In2ScGa2AlN6 (Cm)

In2ScGa2AlN6 was built from In2Ga3AlN6 (Cm; itself made from GaN by substitution) by replacing 33.3% of the Ga by Sc in an ordered pattern.

PBEsol: plane-wave DFT (VASP), gave the structure
SevenNet-l3i5: machine-learned potential, relaxed for itself
r2SCAN: meta-GGA DFT (GPAW), at the PBEsol geometry

Computing times, on virtual CPUs of a shared server
Method | k-points | One run
PBEsol (VASP) | 7×7×3 | not given
r2SCAN (GPAW) | 7×7×3 | 21 min on 8 CPUs
SevenNet-l3i5 | n/a | under 1 s on 1 CPU
One run is the wall time to compute the 12-atom cell from scratch, at fixed geometry with those k-points, plus any analysis of its bands, orbitals and charges, which differs between methods.

Property | Method and value
Band gap (eV) | PBEsol gives 1.31, r2SCAN gives 1.77
Formation energy (eV/atom) | PBEsol gives −0.709, SevenNet-l3i5 gives −0.614
Volume per atom (Å³) | PBEsol gives 12.95, SevenNet-l3i5 gives 13.35
Bulk modulus (GPa) | SevenNet-l3i5 gives 148
Harmonic-mean electron mass (m_e) | PBEsol gives 0.197
Harmonic-mean hole mass (m_e) | PBEsol gives 1.17

In PBEsol the gap is indirect; the valence edge is mainly N p.

At 0 K, SevenNet-l3i5 finds no imaginary vibration in a supercell of 24 atoms. Its PBEsol energy of mixing from In2Ga3AlN6 and In2Sc3AlN6 in the Cm structure is +22 meV/atom.

data_In2ScGa2AlN6
_symmetry_space_group_name_H-M 'Cm'
_symmetry_Int_Tables_number 8
_cell_length_a 12.194
_cell_length_b 3.333
_cell_length_c 7.903
_cell_angle_alpha 90
_cell_angle_beta 104.58
_cell_angle_gamma 90
loop_
_atom_site_label
_atom_site_fract_x
_atom_site_fract_y
_atom_site_fract_z
N1 0.2711 0 0.3949
N2 0.9666 0 0.3372
N3 0.9276 0 0.7607
N4 0.6645 0 0.693
N5 0.5959 0 0.0463
N6 0.32 0 0.022
Al1 0.3838 0 0.2701
Sc1 0.7858 0 0.552
Ga1 0.4428 0 0.8962
Ga2 0.7279 0 0.9455
In1 0.0556 0 0.6175
In2 0.1083 0 0.2146